Relaxed structures: AgInS2

The amount of Lu in AgInS2 was varied, by putting it in place of one Ag atom in cells of 32 and 16 atoms. In each cell the atoms and the lattice relaxed.

AgInS2 (I-42d), relaxed in PBEsol:
{"group": "I-42d", "cell": {"a": 5.801, "c": 11.34}, "sites": [["Ag", "4a", 0, 0, 0], ["In", "4b", 0, 0, 0.5], ["S", "8d", 0.2456, 0.75, 0.625]]}

Lu substituting for Ag in AgInS2 (I-42d), 12.5% Lu, relaxed in PBEsol:
{"group": "I-4", "cell": {"a": 8.252, "c": 23.067}, "sites": [["Ag", "2a", 0, 0, 0], ["Ag", "2b", 0, 0, 0.5], ["Ag", "2c", 0, 0.5, 0.25], ["Ag", "8g", 0.245, 0.2497, 0.8735], ["In", "4e", 0, 0, 0.2463], ["In", "4f", 0, 0.5, 0.0015], ["In", "8g", 0.2384, 0.25, 0.1194], ["Lu", "2d", 0, 0.5, 0.75], ["S", "8g", 0.0019, 0.2526, 0.9392], ["S", "8g", 0.0025, 0.2536, 0.1863], ["S", "8g", 0.0051, 0.2494, 0.4374], ["S", "8g", 0.0102, 0.25, 0.6854]]}

Lu substituting for Ag in AgInS2 (I-42d), 25% Lu, spin-polarized, relaxed in PBEsol:
16
Lattice="-2.9167 2.953 5.7545 2.9167 -2.953 5.7545 5.9638 6.0366 0" pbc="T T T"
In 3.033 3.105 0.05
Lu 0.033 2.986 2.947
Ag 5.931 3.051 2.962
S 1.491 1.401 4.341
S 4.506 4.513 4.424
Ag -2.817 2.865 5.683
Ag 2.883 3.106 5.683
In 5.913 5.95 5.804
S 1.689 -1.344 7.071
S 4.21 1.409 7.071
S 1.504 4.543 7.238
S 4.525 7.465 7.238
In 0.033 2.986 8.51
In 5.931 3.051 8.531
S 1.491 1.617 10.096
S 4.44 4.542 10.178
